Relaxed structures: Hf4CN3

Biaxial strain was applied to Hf4CN3 in the (001) plane. Positive strain is tensile. Indices refer to the conventional cell of the ordered crystal (C2/m). On the cubic axes of the simpler crystal in which C and N aren't told apart, (001) is of the type {311}. The atoms and the rest of the lattice relaxed, so that the only stress is the imposed one.

Hf4CN3 (C2/m), -3% biaxial strain in the (001) plane, relaxed in PBE (VASP):
{"group": "C2/m", "cell": {"a": 10.384, "b": 3.131, "c": 5.703, "beta": 100.27}, "sites": [["C", "2d", 0, 0.5, 0.5], ["Hf", "4i", 0.1227, 0.5, 0.8696], ["Hf", "4i", 0.125, 0, 0.3773], ["N", "2a", 0, 0, 0], ["N", "4i", 0.25, 0, 0.7552]]}

Hf4CN3 (C2/m), -1.5% biaxial strain in the (001) plane, relaxed in PBE (VASP):
{"group": "C2/m", "cell": {"a": 10.545, "b": 3.18, "c": 5.645, "beta": 100.08}, "sites": [["C", "2d", 0, 0.5, 0.5], ["Hf", "4i", 0.1229, 0.5, 0.8707], ["Hf", "4i", 0.1242, 0, 0.3768], ["N", "2a", 0, 0, 0], ["N", "4i", 0.2495, 0, 0.7538]]}

Hf4CN3 (C2/m), +1.5% biaxial strain in the (001) plane, relaxed in PBE (VASP):
{"group": "C2/m", "cell": {"a": 10.866, "b": 3.276, "c": 5.544, "beta": 99.98}, "sites": [["C", "2d", 0, 0.5, 0.5], ["Hf", "4i", 0.1226, 0, 0.3768], ["Hf", "4i", 0.1231, 0.5, 0.873], ["N", "2a", 0, 0, 0], ["N", "4i", 0.2485, 0, 0.7521]]}

Hf4CN3 (C2/m), +3% biaxial strain in the (001) plane, relaxed in PBE (VASP):
{"group": "C2/m", "cell": {"a": 11.026, "b": 3.325, "c": 5.504, "beta": 100.07}, "sites": [["C", "2d", 0, 0.5, 0.5], ["Hf", "4i", 0.1219, 0, 0.3775], ["Hf", "4i", 0.1232, 0.5, 0.8741], ["N", "2a", 0, 0, 0], ["N", "4i", 0.248, 0, 0.7519]]}

Hf4CN3 (C2/m), +3% biaxial strain in the (001) plane, other dimensions held, relaxed in PBE (VASP):
{"group": "C2/m", "cell": {"a": 11.026, "b": 3.325, "c": 5.595, "beta": 100.27}, "sites": [["C", "2d", 0, 0.5, 0.5], ["Hf", "4i", 0.1219, 0, 0.3776], ["Hf", "4i", 0.1231, 0.5, 0.8731], ["N", "2a", 0, 0, 0], ["N", "4i", 0.2482, 0, 0.7523]]}
